Relaxed structures: WHfO4

In WHfO4, every Hf atom was replaced by V or Mo. Each began in the structure of WHfO4, and the atoms and the lattice relaxed within its symmetry.

WMoO4 (P-421m), held on the lattice of WHfO4, spin-polarized, relaxed in PBE:
{"group": "P-42_1m", "cell": {"a": 4.927, "c": 6.008}, "sites": [["Mo", "2c", 0, 0.5, 0.8513], ["O", "4e", 0.1963, 0.6963, 0.1381], ["O", "4e", 0.2194, 0.7194, 0.6205], ["W", "2c", 0, 0.5, 0.4003]]}
